Relaxed structures: MgCd3O4

Biaxial strain was applied to MgCd3O4 in the (001) plane. Positive strain is tensile. Indices refer to the conventional cell of the ordered crystal (Pmmm). On the cubic axes of the simpler crystal in which Mg and Cd aren't told apart, (001) is of the type {110}. The atoms and the rest of the lattice relaxed, so that the only stress is the imposed one.

MgCd3O4 (Pmmm), relaxed in HSE06 (VASP):
{"group": "Pmmm", "cell": {"a": 3.242, "b": 4.627, "c": 6.572}, "sites": [["Cd", "1c", 0, 0, 0.5], ["Cd", "2t", 0.5, 0.5, 0.2441], ["Mg", "1a", 0, 0, 0], ["O", "1e", 0, 0.5, 0], ["O", "1g", 0, 0.5, 0.5], ["O", "2s", 0.5, 0, 0.2246]]}

MgCd3O4 (Pmmm), relaxed in AM05 (SIESTA):
{"group": "Pmmm", "cell": {"a": 3.237, "b": 4.608, "c": 6.536}, "sites": [["Cd", "1c", 0, 0, 0.5], ["Cd", "2t", 0.5, 0.5, 0.2462], ["Mg", "1a", 0, 0, 0], ["O", "1e", 0, 0.5, 0], ["O", "1g", 0, 0.5, 0.5], ["O", "2s", 0.5, 0, 0.2269]]}

MgCd3O4 (Pmmm), -1.5% biaxial strain in the (001) plane, relaxed in HSE06 (VASP):
{"group": "Pmmm", "cell": {"a": 3.193, "b": 4.558, "c": 6.664}, "sites": [["Cd", "1c", 0, 0, 0.5], ["Cd", "2t", 0.5, 0.5, 0.2435], ["Mg", "1a", 0, 0, 0], ["O", "1e", 0, 0.5, 0], ["O", "1g", 0, 0.5, 0.5], ["O", "2s", 0.5, 0, 0.2234]]}

MgCd3O4 (Pmmm), -1.5% biaxial strain in the (001) plane, relaxed in PBEsol (VASP):
{"group": "Pmmm", "cell": {"a": 3.188, "b": 4.547, "c": 6.66}, "sites": [["Cd", "1c", 0, 0, 0.5], ["Cd", "2t", 0.5, 0.5, 0.2444], ["Mg", "1a", 0, 0, 0], ["O", "1e", 0, 0.5, 0], ["O", "1g", 0, 0.5, 0.5], ["O", "2s", 0.5, 0, 0.223]]}

MgCd3O4 (Pmmm), -1.5% biaxial strain in the (001) plane, relaxed in r2SCAN (VASP):
{"group": "Pmmm", "cell": {"a": 3.192, "b": 4.561, "c": 6.675}, "sites": [["Cd", "1c", 0, 0, 0.5], ["Cd", "2t", 0.5, 0.5, 0.244], ["Mg", "1a", 0, 0, 0], ["O", "1e", 0, 0.5, 0], ["O", "1g", 0, 0.5, 0.5], ["O", "2s", 0.5, 0, 0.2222]]}

MgCd3O4 (Pmmm), -1.5% biaxial strain in the (001) plane, relaxed in AM05 (SIESTA):
{"group": "Pmmm", "cell": {"a": 3.189, "b": 4.538, "c": 6.63}, "sites": [["Cd", "1c", 0, 0, 0.5], ["Cd", "2t", 0.5, 0.5, 0.2455], ["Mg", "1a", 0, 0, 0], ["O", "1e", 0, 0.5, 0], ["O", "1g", 0, 0.5, 0.5], ["O", "2s", 0.5, 0, 0.2257]]}

MgCd3O4 (Pmmm), +1.5% biaxial strain in the (001) plane, relaxed in HSE06 (VASP):
{"group": "Pmmm", "cell": {"a": 3.291, "b": 4.696, "c": 6.489}, "sites": [["Cd", "1c", 0, 0, 0.5], ["Cd", "2t", 0.5, 0.5, 0.2447], ["Mg", "1a", 0, 0, 0], ["O", "1e", 0, 0.5, 0], ["O", "1g", 0, 0.5, 0.5], ["O", "2s", 0.5, 0, 0.2258]]}

MgCd3O4 (Pmmm), +1.5% biaxial strain in the (001) plane, relaxed in PBEsol (VASP):
{"group": "Pmmm", "cell": {"a": 3.285, "b": 4.685, "c": 6.472}, "sites": [["Cd", "1c", 0, 0, 0.5], ["Cd", "2t", 0.5, 0.5, 0.2455], ["Mg", "1a", 0, 0, 0], ["O", "1e", 0, 0.5, 0], ["O", "1g", 0, 0.5, 0.5], ["O", "2s", 0.5, 0, 0.2255]]}

MgCd3O4 (Pmmm), +1.5% biaxial strain in the (001) plane, relaxed in r2SCAN (VASP):
{"group": "Pmmm", "cell": {"a": 3.289, "b": 4.7, "c": 6.495}, "sites": [["Cd", "1c", 0, 0, 0.5], ["Cd", "2t", 0.5, 0.5, 0.2451], ["Mg", "1a", 0, 0, 0], ["O", "1e", 0, 0.5, 0], ["O", "1g", 0, 0.5, 0.5], ["O", "2s", 0.5, 0, 0.2247]]}

MgCd3O4 (Pmmm), +1.5% biaxial strain in the (001) plane, relaxed in AM05 (SIESTA):
{"group": "Pmmm", "cell": {"a": 3.286, "b": 4.677, "c": 6.452}, "sites": [["Cd", "1c", 0, 0, 0.5], ["Cd", "2t", 0.5, 0.5, 0.2467], ["Mg", "1a", 0, 0, 0], ["O", "1e", 0, 0.5, 0], ["O", "1g", 0, 0.5, 0.5], ["O", "2s", 0.5, 0, 0.228]]}

MgCd3O4 (Pmmm), +3% biaxial strain in the (001) plane, relaxed in HSE06 (VASP):
{"group": "Pmmm", "cell": {"a": 3.339, "b": 4.766, "c": 6.413}, "sites": [["Cd", "1c", 0, 0, 0.5], ["Cd", "2t", 0.5, 0.5, 0.2452], ["Mg", "1a", 0, 0, 0], ["O", "1e", 0, 0.5, 0], ["O", "1g", 0, 0.5, 0.5], ["O", "2s", 0.5, 0, 0.227]]}

MgCd3O4 (Pmmm), +3% biaxial strain in the (001) plane, relaxed in PBEsol (VASP):
{"group": "Pmmm", "cell": {"a": 3.333, "b": 4.755, "c": 6.39}, "sites": [["Cd", "1c", 0, 0, 0.5], ["Cd", "2t", 0.5, 0.5, 0.246], ["Mg", "1a", 0, 0, 0], ["O", "1e", 0, 0.5, 0], ["O", "1g", 0, 0.5, 0.5], ["O", "2s", 0.5, 0, 0.2268]]}

MgCd3O4 (Pmmm), +3% biaxial strain in the (001) plane, relaxed in r2SCAN (VASP):
{"group": "Pmmm", "cell": {"a": 3.338, "b": 4.77, "c": 6.416}, "sites": [["Cd", "1c", 0, 0, 0.5], ["Cd", "2t", 0.5, 0.5, 0.2456], ["Mg", "1a", 0, 0, 0], ["O", "1e", 0, 0.5, 0], ["O", "1g", 0, 0.5, 0.5], ["O", "2s", 0.5, 0, 0.2259]]}

MgCd3O4 (Pmmm), +3% biaxial strain in the (001) plane, relaxed in AM05 (SIESTA):
{"group": "Pmmm", "cell": {"a": 3.335, "b": 4.746, "c": 6.378}, "sites": [["Cd", "1c", 0, 0, 0.5], ["Cd", "2t", 0.5, 0.5, 0.2472], ["Mg", "1a", 0, 0, 0], ["O", "1e", 0, 0.5, 0], ["O", "1g", 0, 0.5, 0.5], ["O", "2s", 0.5, 0, 0.2292]]}

MgCd3O4 (Pmmm), +3% biaxial strain in the (001) plane, other dimensions held, relaxed in HSE06 (VASP):
{"group": "Pmmm", "cell": {"a": 3.339, "b": 4.766, "c": 6.572}, "sites": [["Cd", "1c", 0, 0, 0.5], ["Cd", "2t", 0.5, 0.5, 0.2444], ["Mg", "1a", 0, 0, 0], ["O", "1e", 0, 0.5, 0], ["O", "1g", 0, 0.5, 0.5], ["O", "2s", 0.5, 0, 0.2265]]}

MgCd3O4 (Pmmm), +3% biaxial strain in the (001) plane, other dimensions held, relaxed in PBEsol (VASP):
{"group": "Pmmm", "cell": {"a": 3.333, "b": 4.755, "c": 6.561}, "sites": [["Cd", "1c", 0, 0, 0.5], ["Cd", "2t", 0.5, 0.5, 0.2453], ["Mg", "1a", 0, 0, 0], ["O", "1e", 0, 0.5, 0], ["O", "1g", 0, 0.5, 0.5], ["O", "2s", 0.5, 0, 0.2263]]}

MgCd3O4 (Pmmm), +3% biaxial strain in the (001) plane, other dimensions held, relaxed in r2SCAN (VASP):
{"group": "Pmmm", "cell": {"a": 3.338, "b": 4.77, "c": 6.581}, "sites": [["Cd", "1c", 0, 0, 0.5], ["Cd", "2t", 0.5, 0.5, 0.2449], ["Mg", "1a", 0, 0, 0], ["O", "1e", 0, 0.5, 0], ["O", "1g", 0, 0.5, 0.5], ["O", "2s", 0.5, 0, 0.2253]]}

MgCd3O4 (Pmmm), +3% biaxial strain in the (001) plane, other dimensions held, relaxed in AM05 (SIESTA):
{"group": "Pmmm", "cell": {"a": 3.335, "b": 4.746, "c": 6.535}, "sites": [["Cd", "1c", 0, 0, 0.5], ["Cd", "2t", 0.5, 0.5, 0.2467], ["Mg", "1a", 0, 0, 0], ["O", "1e", 0, 0.5, 0], ["O", "1g", 0, 0.5, 0.5], ["O", "2s", 0.5, 0, 0.2288]]}
